Relaxed structures: SnPtS4

In SnPtS4, one S atom in 24 (site 1 of 4) was replaced by As or Se. All runs used one cell of 36 atoms, in which the atoms and the lattice relaxed.

As substituting for S (site 1 of 4) in SnPtS4 (P-3m1), 1 in 24, relaxed in r2SCAN+D3(BJ) (VASP):
{"group": "P31m", "cell": {"a": 6.273, "c": 21.396}, "sites": [["As", "1a", 0, 0, 0.7197], ["Pt", "3c", 0, 0.6667, 0.1083], ["Pt", "3c", 0, 0.6672, 0.8819], ["S", "1a", 0, 0, 0.164], ["S", "1a", 0, 0, 0.4345], ["S", "1a", 0, 0, 0.9379], ["S", "2b", "1/3", "2/3", 0.164], ["S", "2b", "1/3", "2/3", 0.4344], ["S", "2b", "1/3", "2/3", 0.7129], ["S", "2b", "1/3", "2/3", 0.9368], ["S", "3c", 0, 0.3293, 0.8264], ["S", "3c", 0, 0.3331, 0.0533], ["S", "3c", 0, 0.3332, 0.2966], ["S", "3c", 0, 0.3389, 0.5737], ["Sn", "3c", 0, 0.6661, 0.6435], ["Sn", "3c", 0, 0.6667, 0.3657]]}

As substituting for S (site 1 of 4) in SnPtS4 (P-3m1), 1 in 24, relaxed in rev-vdW-DF2 (VASP):
{"group": "P31m", "cell": {"a": 6.329, "c": 20.935}, "sites": [["As", "1a", 0, 0, 0.7233], ["Pt", "3c", 0, 0.6667, 0.1075], ["Pt", "3c", 0, 0.6672, 0.8836], ["S", "1a", 0, 0, 0.1644], ["S", "1a", 0, 0, 0.4354], ["S", "1a", 0, 0, 0.9408], ["S", "2b", "1/3", "2/3", 0.1644], ["S", "2b", "1/3", "2/3", 0.4352], ["S", "2b", "1/3", "2/3", 0.7166], ["S", "2b", "1/3", "2/3", 0.9395], ["S", "3c", 0, 0.3287, 0.8265], ["S", "3c", 0, 0.333, 0.0512], ["S", "3c", 0, 0.3331, 0.2923], ["S", "3c", 0, 0.3399, 0.572], ["Sn", "3c", 0, 0.6659, 0.6443], ["Sn", "3c", 0, 0.6666, 0.3641]]}

Se substituting for S (site 1 of 4) in SnPtS4 (P-3m1), 1 in 24, relaxed in r2SCAN+D3(BJ) (VASP):
{"group": "P31m", "cell": {"a": 6.247, "c": 22.135}, "sites": [["Pt", "3c", 0, 0.6667, 0.1122], ["Pt", "3c", 0, 0.6668, 0.8897], ["S", "1a", 0, 0, 0.1664], ["S", "1a", 0, 0, 0.4299], ["S", "1a", 0, 0, 0.9434], ["S", "2b", "1/3", "2/3", 0.1664], ["S", "2b", "1/3", "2/3", 0.4299], ["S", "2b", "1/3", "2/3", 0.7012], ["S", "2b", "1/3", "2/3", 0.9433], ["S", "3c", 0, 0.3324, 0.5673], ["S", "3c", 0, 0.3333, 0.2962], ["S", "3c", 0, 0.3334, 0.0586], ["S", "3c", 0, 0.3339, 0.8355], ["Se", "1a", 0, 0, 0.7082], ["Sn", "3c", 0, 0.6638, 0.6343], ["Sn", "3c", 0, 0.6667, 0.3631]]}

Se substituting for S (site 1 of 4) in SnPtS4 (P-3m1), 1 in 24, relaxed in rev-vdW-DF2 (VASP):
{"group": "P31m", "cell": {"a": 6.3, "c": 21.635}, "sites": [["Pt", "3c", 0, 0.6667, 0.1108], ["Pt", "3c", 0, 0.6668, 0.8913], ["S", "1a", 0, 0, 0.1663], ["S", "1a", 0, 0, 0.4308], ["S", "1a", 0, 0, 0.9463], ["S", "2b", "1/3", "2/3", 0.1663], ["S", "2b", "1/3", "2/3", 0.4308], ["S", "2b", "1/3", "2/3", 0.7051], ["S", "2b", "1/3", "2/3", 0.9462], ["S", "3c", 0, 0.3325, 0.5661], ["S", "3c", 0, 0.3333, 0.292], ["S", "3c", 0, 0.3333, 0.0559], ["S", "3c", 0, 0.3339, 0.8358], ["Se", "1a", 0, 0, 0.7124], ["Sn", "3c", 0, 0.6636, 0.6356], ["Sn", "3c", 0, 0.6666, 0.3615]]}
